Relaxed structures: Hg5STe4

In Hg5STe4, every Hg atom was replaced by Mg, Zn or Cd. Each began in the structure of Hg5STe4, and the atoms and the lattice relaxed within its symmetry.

Hg5STe4 (R3m), relaxed in r2SCAN:
{"group": "R3m", "cell": {"a": 4.562, "c": 55.815}, "sites": [["Hg", "3a", 0, 0, 0.0003], ["Hg", "3a", 0, 0, 0.1954], ["Hg", "3a", 0, 0, 0.3909], ["Hg", "3a", 0, 0, 0.5977], ["Hg", "3a", 0, 0, 0.793], ["S", "3a", 0, 0, 0.3449], ["Te", "3a", 0, 0, 0.1447], ["Te", "3a", 0, 0, 0.5471], ["Te", "3a", 0, 0, 0.7424], ["Te", "3a", 0, 0, 0.9492]]}

Zn5STe4 (R3m), relaxed in r2SCAN:
{"group": "R3m", "cell": {"a": 4.231, "c": 51.694}, "sites": [["S", "3a", 0, 0, 0.6547], ["Te", "3a", 0, 0, 0.0507], ["Te", "3a", 0, 0, 0.2579], ["Te", "3a", 0, 0, 0.453], ["Te", "3a", 0, 0, 0.8555], ["Zn", "3a", 0, 0, 0.2069], ["Zn", "3a", 0, 0, 0.4021], ["Zn", "3a", 0, 0, 0.6095], ["Zn", "3a", 0, 0, 0.8045], ["Zn", "3a", 0, 0, 0.9996]]}

Cd5STe4 (R3m), held on the lattice of Hg5STe4, relaxed in r2SCAN:
{"group": "R3m", "cell": {"a": 4.562, "c": 55.817}, "sites": [["Cd", "3a", 0, 0, 0.207], ["Cd", "3a", 0, 0, 0.4021], ["Cd", "3a", 0, 0, 0.6094], ["Cd", "3a", 0, 0, 0.8045], ["Cd", "3a", 0, 0, 0.9996], ["S", "3a", 0, 0, 0.6551], ["Te", "3a", 0, 0, 0.0506], ["Te", "3a", 0, 0, 0.2578], ["Te", "3a", 0, 0, 0.4529], ["Te", "3a", 0, 0, 0.8554]]}

Cd5STe4 (R3m), held on the lattice of Hg5STe4, relaxed in PBEsol:
{"group": "R3m", "cell": {"a": 4.518, "c": 55.315}, "sites": [["Cd", "3a", 0, 0, 0.207], ["Cd", "3a", 0, 0, 0.4021], ["Cd", "3a", 0, 0, 0.6094], ["Cd", "3a", 0, 0, 0.8045], ["Cd", "3a", 0, 0, 0.9996], ["S", "3a", 0, 0, 0.6552], ["Te", "3a", 0, 0, 0.0506], ["Te", "3a", 0, 0, 0.2577], ["Te", "3a", 0, 0, 0.4529], ["Te", "3a", 0, 0, 0.8553]]}
